BaGaAu4 (P6/mmm)

BaGaAu4 was built from BaSn5 (P6/mmm) by replacing Sn by Ga, then replacing 80% of the Ga by Au in an ordered pattern.

Structure relaxed by r2SCAN in the program VASP. Relaxed separately: PBEsol (GPAW) and the machine-learned potential PET-OMAD-S.

Computing times, on virtual CPUs of a shared server
Method | k-points | One run
r2SCAN (VASP) | 10×10×5 | not given
r2SCAN (GPAW) | 10×10×5 | 2.4 min on 6 CPUs
PBEsol (GPAW) | 10×10×5 | 1.7 min on 2 CPUs
PET-OMAD-S | n/a | under 1 s on 1 CPU
One run is the wall time to compute the 6-atom cell from scratch, at fixed geometry with those k-points, plus any analysis of its bands, orbitals and charges, which differs between methods.

A machine-learned potential finds that this structure, once disturbed, distorts and gains at least 29 meV per atom. The density of states is a broadened average over interpolated bands, and can be 20% or more from the value at the Fermi level itself.

{"space_group": "P6/mmm (No. 191)", "abc_angstrom": [4.689, 4.689, 7.388], "angles": [90, 90, 120], "sites": [["Au", "4h", 0.3333, 0.6667, 0.1975], ["Ga", "1a", 0, 0, 0], ["Ba", "1b", 0, 0, 0.5]]}

At 0 K, PET-OMAD-S finds it unstable against strain.

Property | r2SCAN | PBEsol | PET-OMAD-S
Formation energy (eV/atom) | −0.403 | −0.345 | −0.319
Volume per atom (Å³) | 23.45 | 22.92 | 22.65
Density of states within 0.4 eV of E_F (states/eV per atom) | 0.28 | 0.29 | n/a

It has no band gap in r2SCAN.